Relaxed structures: Cu6SnWSe8

In Cu6SnWSe8, a fraction x of the Se atoms was replaced by S. Every composition used one cell of 16 atoms with 8 of these sites, and the atoms and the lattice relaxed.

Cu6SnWSe8 (F-43m), relaxed in LDA (GPAW):
{"group": "F-43m", "cell": {"a": 11.075}, "sites": [["Cu", "24f", 0, 0, 0.247], ["Se", "16e", 0.117, 0.117, 0.617], ["Se", "16e", 0.1241, 0.1241, 0.1241], ["Sn", "4d", 0.25, 0.25, 0.75], ["W", "4a", 0, 0, 0]]}

Cu6SnWSe8 (F-43m), relaxed in vdW-DF3-opt1 (Quantum ESPRESSO):
{"group": "F-43m", "cell": {"a": 11.227}, "sites": [["Cu", "24f", 0, 0, 0.2466], ["Se", "16e", 0.117, 0.117, 0.617], ["Se", "16e", 0.124, 0.124, 0.124], ["Sn", "4d", 0.25, 0.25, 0.75], ["W", "4a", 0, 0, 0]]}

Cu6SnWSe8 (F-43m), relaxed in r2SCAN+SOC (our DFT code):
{"group": "F-43m", "cell": {"a": 11.291}, "sites": [["Cu", "24f", 0, 0, 0.2467], ["Se", "16e", 0.1184, 0.1184, 0.6184], ["Se", "16e", 0.1226, 0.1226, 0.1226], ["Sn", "4d", 0.25, 0.25, 0.75], ["W", "4a", 0, 0, 0]]}

Cu6SnWSe8 (F-43m), relaxed in B3LYP+SOC (our DFT code):
{"group": "F-43m", "cell": {"a": 11.619}, "sites": [["Cu", "24f", 0, 0, 0.2499], ["Se", "16e", 0.1189, 0.1189, 0.1189], ["Se", "16e", 0.1206, 0.1206, 0.6206], ["Sn", "4d", 0.25, 0.25, 0.75], ["W", "4a", 0, 0, 0]]}

Cu6SnWSe8 (F-43m), relaxed in HSE06 (VASP):
{"group": "F-43m", "cell": {"a": 11.382}, "sites": [["Cu", "24f", 0, 0, 0.2482], ["Se", "16e", 0.1202, 0.1202, 0.6202], ["Se", "16e", 0.1204, 0.1204, 0.1204], ["Sn", "4d", 0.25, 0.25, 0.75], ["W", "4a", 0, 0, 0]]}

Cu6SnWSe7S (R3m), relaxed in PBEsol (our DFT code):
{"group": "R3m", "cell": {"a": 7.861, "c": 19.196}, "sites": [["Cu", "9b", 0.1686, 0.3372, 0.5855], ["Cu", "9b", 0.1724, 0.3448, 0.0797], ["S", "3a", 0, 0, 0.3802], ["Se", "3a", 0, 0, 0.8769], ["Se", "9b", 0.1674, 0.3348, 0.7095], ["Se", "9b", 0.1777, 0.3554, 0.2054], ["Sn", "3a", 0, 0, 0.2509], ["W", "3a", 0, 0, 0.0018]]}

Cu6SnWSe7S (R3m), relaxed in r2SCAN+SOC (our DFT code):
{"group": "R3m", "cell": {"a": 7.928, "c": 19.365}, "sites": [["Cu", "9b", 0.1687, 0.3373, 0.5855], ["Cu", "9b", 0.1723, 0.3447, 0.0798], ["S", "3a", 0, 0, 0.3787], ["Se", "3a", 0, 0, 0.8777], ["Se", "9b", 0.1687, 0.3374, 0.7091], ["Se", "9b", 0.176, 0.352, 0.206], ["Sn", "3a", 0, 0, 0.2508], ["W", "3a", 0, 0, 0.0016]]}

Cu6SnWSe7S (R3m), relaxed in HSE06 (VASP):
{"group": "R3m", "cell": {"a": 7.995, "c": 19.505}, "sites": [["Cu", "9b", 0.1678, 0.3356, 0.585], ["Cu", "9b", 0.1732, 0.3463, 0.0805], ["S", "3a", 0, 0, 0.3763], ["Se", "3a", 0, 0, 0.8797], ["Se", "9b", 0.1717, 0.3434, 0.7085], ["Se", "9b", 0.1738, 0.3477, 0.2066], ["Sn", "3a", 0, 0, 0.2505], ["W", "3a", 0, 0, 0.0016]]}

Cu6SnWSe4S4 (Imm2), relaxed in PBEsol (our DFT code):
{"group": "Imm2", "cell": {"a": 7.712, "b": 7.777, "c": 10.954}, "sites": [["Cu", "2a", 0, 0, 0.2581], ["Cu", "2a", 0, 0, 0.7599], ["Cu", "8e", 0.2471, 0.2557, 0.4916], ["S", "4d", 0, 0.235, 0.8834], ["S", "4d", 0, 0.2397, 0.3792], ["Se", "4c", 0.2312, 0, 0.6145], ["Se", "4c", 0.2449, 0.5, 0.6283], ["Sn", "2b", 0, 0.5, 0.2503], ["W", "2a", 0, 0, 0.0046]]}

Cu6SnWSe4S4 (Imm2), relaxed in LDA (GPAW):
{"group": "Imm2", "cell": {"a": 7.633, "b": 7.697, "c": 10.838}, "sites": [["Cu", "2a", 0, 0, 0.2408], ["Cu", "2a", 0, 0, 0.7417], ["Cu", "8e", 0.2469, 0.2552, 0.5082], ["S", "4d", 0, 0.2359, 0.1171], ["S", "4d", 0, 0.2396, 0.6208], ["Se", "4c", 0.2312, 0, 0.3857], ["Se", "4c", 0.2438, 0.5, 0.3712], ["Sn", "2b", 0, 0.5, 0.7497], ["W", "2a", 0, 0, 0.9954]]}

Cu6SnWSe4S4 (Imm2), relaxed in vdW-DF3-opt1 (Quantum ESPRESSO):
{"group": "Imm2", "cell": {"a": 7.74, "b": 7.797, "c": 10.981}, "sites": [["Cu", "2a", 0, 0, 0.2404], ["Cu", "2a", 0, 0, 0.7419], ["Cu", "8e", 0.247, 0.2558, 0.5083], ["S", "4d", 0, 0.2359, 0.117], ["S", "4d", 0, 0.24, 0.6208], ["Se", "4c", 0.2313, 0, 0.3855], ["Se", "4c", 0.2443, 0.5, 0.3711], ["Sn", "2b", 0, 0.5, 0.75], ["W", "2a", 0, 0, 0.9954]]}

Cu6SnWSe4S4 (Imm2), relaxed in r2SCAN+SOC (our DFT code):
{"group": "Imm2", "cell": {"a": 7.784, "b": 7.84, "c": 11.041}, "sites": [["Cu", "2a", 0, 0, 0.2405], ["Cu", "2a", 0, 0, 0.7417], ["Cu", "8e", 0.2472, 0.2556, 0.5084], ["S", "4d", 0, 0.2334, 0.1158], ["S", "4d", 0, 0.2426, 0.6219], ["Se", "4c", 0.2338, 0, 0.3842], ["Se", "4c", 0.2473, 0.5, 0.3726], ["Sn", "2b", 0, 0.5, 0.7498], ["W", "2a", 0, 0, 0.9957]]}

Cu6SnWSe4S4 (Imm2), relaxed in B3LYP+SOC (our DFT code):
{"group": "Imm2", "cell": {"a": 8.007, "b": 8.057, "c": 11.367}, "sites": [["Cu", "2a", 0, 0, 0.2608], ["Cu", "2a", 0, 0, 0.7567], ["Cu", "8e", 0.2443, 0.2522, 0.4922], ["S", "4d", 0, 0.2273, 0.8876], ["S", "4d", 0, 0.2475, 0.3759], ["Se", "4c", 0.2377, 0, 0.6184], ["Se", "4c", 0.2447, 0, 0.1234], ["Sn", "2b", 0, 0.5, 0.2499], ["W", "2a", 0, 0, 0.0033]]}

Cu6SnWSeS7 (R3m), relaxed in PBEsol (our DFT code):
{"group": "R3m", "cell": {"a": 7.633, "c": 18.767}, "sites": [["Cu", "9b", 0.0015, 0.5008, 0.2485], ["Cu", "9b", 0.0139, 0.5069, 0.7528], ["S", "3a", 0, 0, 0.878], ["S", "9b", 0.173, 0.3461, 0.7057], ["S", "9b", 0.1749, 0.3498, 0.2063], ["Se", "3a", 0, 0, 0.3846], ["Sn", "3a", 0, 0, 0.2493], ["W", "3a", 0, 0, 0.998]]}

Cu6SnWSeS7 (R3m), relaxed in r2SCAN+SOC (our DFT code):
{"group": "R3m", "cell": {"a": 7.695, "c": 18.918}, "sites": [["Cu", "9b", 0.0015, 0.5007, 0.2485], ["Cu", "9b", 0.0137, 0.5068, 0.7527], ["S", "3a", 0, 0, 0.879], ["S", "9b", 0.1731, 0.3462, 0.2067], ["S", "9b", 0.1741, 0.3483, 0.7054], ["Se", "3a", 0, 0, 0.3834], ["Sn", "3a", 0, 0, 0.2494], ["W", "3a", 0, 0, 0.9981]]}

Cu6SnWSeS7 (R3m), relaxed in HSE06 (VASP):
{"group": "R3m", "cell": {"a": 7.759, "c": 19.091}, "sites": [["Cu", "9b", 0.003, 0.5015, 0.2482], ["Cu", "9b", 0.0118, 0.5059, 0.7529], ["S", "3a", 0, 0, 0.8812], ["S", "9b", 0.1705, 0.3409, 0.2073], ["S", "9b", 0.1767, 0.3534, 0.7047], ["Se", "3a", 0, 0, 0.3819], ["Sn", "3a", 0, 0, 0.2495], ["W", "3a", 0, 0, 0.9983]]}

Cu6SnWS8 (F-43m), relaxed in vdW-DF3-opt1 (Quantum ESPRESSO):
{"group": "F-43m", "cell": {"a": 10.747}, "sites": [["Cu", "24f", 0, 0, 0.2515], ["S", "16e", 0.1185, 0.1185, 0.6185], ["S", "16e", 0.1219, 0.1219, 0.1219], ["Sn", "4d", 0.25, 0.25, 0.75], ["W", "4a", 0, 0, 0]]}

Cu6SnWS8 (F-43m), relaxed in r2SCAN+SOC (our DFT code):
{"group": "F-43m", "cell": {"a": 10.804}, "sites": [["Cu", "24f", 0, 0, 0.2514], ["S", "16e", 0.1197, 0.1197, 0.6197], ["S", "16e", 0.1205, 0.1205, 0.1205], ["Sn", "4d", 0.25, 0.25, 0.75], ["W", "4a", 0, 0, 0]]}

Cu6SnWS8 (F-43m), relaxed in B3LYP+SOC (our DFT code):
{"group": "F-43m", "cell": {"a": 11.109}, "sites": [["Cu", "24f", 0, 0, 0.2543], ["S", "16e", 0.117, 0.117, 0.117], ["S", "16e", 0.122, 0.122, 0.622], ["Sn", "4d", 0.25, 0.25, 0.75], ["W", "4a", 0, 0, 0]]}

Cu6SnWS8 (F-43m), relaxed in HSE06 (VASP):
{"group": "F-43m", "cell": {"a": 10.897}, "sites": [["Cu", "24f", 0, 0, 0.2525], ["S", "16e", 0.1185, 0.1185, 0.1185], ["S", "16e", 0.1216, 0.1216, 0.6216], ["Sn", "4d", 0.25, 0.25, 0.75], ["W", "4a", 0, 0, 0]]}
